Relaxed structures from a DFT study of Sn on W's site in WO3 (P21/c)

They can include metastable forms and reference structures, such as a clean host or a free molecule. Learned potentials proposed many of the starting structures, and made any amorphous part.

A periodic cell (O48SnW15, charge -1, net moment 1 μB), relaxed in DD-RSH-CAM:
64
Lattice="0 -10.3897 0 10.5708 0 0.0118 5.0934 -5.1948 7.7434" pbc="T T T"
O 9.284 -6.737 0.041
O 4.008 -6.648 0.032
O 6.577 -3.685 0.016
O 4.093 -1.581 0.038
O 9.234 -1.524 0.032
O 2.493 -10.625 1.526
O 10.247 -10.251 1.748
W 6.516 -9.192 1.685
Sn 1.226 -9.023 1.71
O 7.757 -5.345 1.74
W 1.227 -4.003 1.678
W 6.619 -3.949 1.731
O 7.66 -10.545 1.823
O 4.987 -10.195 1.77
O 2.482 -5.278 1.817
O 5.096 -4.999 1.827
O 10.339 -5.021 1.782
O 2.841 -7.898 2.041
O 8.011 -7.959 2.104
O 5.462 -7.597 2.104
O 2.693 -2.661 2.095
O 7.996 -2.715 2.097
O 10.677 -2.455 2.116
W 3.98 -11.807 2.218
W 9.277 -11.706 2.194
O 10.67 -7.499 2.183
W 9.153 -6.582 2.231
W 3.99 -6.54 2.204
O 5.419 -2.439 2.206
O 11.834 -9.355 3.833
O 11.772 -4.09 3.845
O 9.205 -11.468 3.906
O 3.835 -11.42 3.895
O 6.466 -9.297 3.851
O 3.899 -6.304 3.916
O 9.087 -6.273 3.929
O 6.556 -4.136 3.909
O 4.952 -13.107 5.533
W 11.753 -9.017 5.536
O 7.709 -12.838 5.587
W 6.456 -9.005 5.558
O 10.286 -7.973 5.593
O 12.95 -7.707 5.646
W 11.744 -3.817 5.552
W 6.464 -14.136 5.654
O 10.276 -13.154 5.675
O 12.943 -12.887 5.665
O 4.984 -7.96 5.662
O 7.667 -7.7 5.67
O 5.283 -10.537 5.99
O 10.583 -10.54 5.967
O 7.89 -10.289 5.955
O 13.168 -10.311 6.003
O 5.258 -5.35 5.974
O 10.584 -5.359 5.957
O 7.921 -5.13 6.019
O 13.157 -5.11 5.955
W 9.13 -11.598 6.067
W 14.421 -11.617 6.088
W 9.137 -6.416 6.086
W 14.418 -6.405 6.077
O 6.399 -14.004 7.52
O 11.675 -14.115 7.724
O 6.398 -8.907 7.716
